Relaxed structures: CH3Cl

In CH3Cl, every C atom was replaced by Si, Ge or Sn. Each began in the structure of CH3Cl, and the atoms and the lattice relaxed within its symmetry.

SiH3Cl (Cmc21), relaxed in HSE06+D3 (VASP):
{"group": "Cmc2_1", "cell": {"a": 7.151, "b": 5.62, "c": 8.431}, "sites": [["Cl", "4a", 0, 0.1792, 0.2599], ["H", "4a", 0, 0.3366, 0.6497], ["H", "8b", 0.1705, 0.3817, 0.9829], ["Si", "4a", 0, 0.4249, 0.0769]]}

SiH3Cl (Cmc21), relaxed in rVV10 (our DFT code):
{"group": "Cmc2_1", "cell": {"a": 6.789, "b": 5.459, "c": 8.309}, "sites": [["Cl", "4a", 0, 0.1748, 0.2637], ["H", "4a", 0, 0.3211, 0.652], ["H", "8b", 0.1811, 0.3866, 0.9807], ["Si", "4a", 0, 0.4341, 0.0752]]}

SiH3Cl (Cmc21), relaxed in r2SCAN+D3(BJ) (our DFT code):
{"group": "Cmc2_1", "cell": {"a": 6.867, "b": 5.522, "c": 8.33}, "sites": [["Cl", "4a", 0, 0.177, 0.261], ["H", "4a", 0, 0.3281, 0.6519], ["H", "8b", 0.1776, 0.3866, 0.9815], ["Si", "4a", 0, 0.4306, 0.0764]]}

GeH3Cl (Cmc21), relaxed in rVV10 (our DFT code):
{"group": "Cmc2_1", "cell": {"a": 6.924, "b": 5.441, "c": 8.211}, "sites": [["Cl", "4a", 0, 0.1683, 0.273], ["Ge", "4a", 0, 0.4467, 0.068], ["H", "4a", 0, 0.3074, 0.6587], ["H", "8b", 0.1863, 0.385, 0.9763]]}

GeH3Cl (Cmc21), relaxed in r2SCAN+D3(BJ) (our DFT code):
{"group": "Cmc2_1", "cell": {"a": 6.986, "b": 5.498, "c": 8.263}, "sites": [["Cl", "4a", 0, 0.1734, 0.2696], ["Ge", "4a", 0, 0.4414, 0.0701], ["H", "4a", 0, 0.3156, 0.6559], ["H", "8b", 0.1818, 0.3839, 0.9784]]}

SnH3Cl (Cmc21), relaxed in HSE06+D3 (VASP):
{"group": "Cmc2_1", "cell": {"a": 7.914, "b": 5.685, "c": 8.442}, "sites": [["Cl", "4a", 0, 0.2082, 0.2888], ["H", "4a", 0, 0.2721, 0.6593], ["H", "8b", 0.1831, 0.3767, 0.9757], ["Sn", "4a", 0, 0.4764, 0.0529]]}

SnH3Cl (Cmc21), relaxed in rVV10 (our DFT code):
{"group": "Cmc2_1", "cell": {"a": 7.543, "b": 5.533, "c": 8.375}, "sites": [["Cl", "4a", 0, 0.1881, 0.2907], ["H", "4a", 0, 0.2656, 0.6684], ["H", "8b", 0.1953, 0.3753, 0.9728], ["Sn", "4a", 0, 0.4847, 0.0476]]}

SnH3Cl (Cmc21), relaxed in r2SCAN+D3(BJ) (our DFT code):
{"group": "Cmc2_1", "cell": {"a": 7.715, "b": 5.592, "c": 8.317}, "sites": [["Cl", "4a", 0, 0.2029, 0.2911], ["H", "4a", 0, 0.2679, 0.6651], ["H", "8b", 0.1888, 0.3761, 0.975], ["Sn", "4a", 0, 0.4871, 0.046]]}
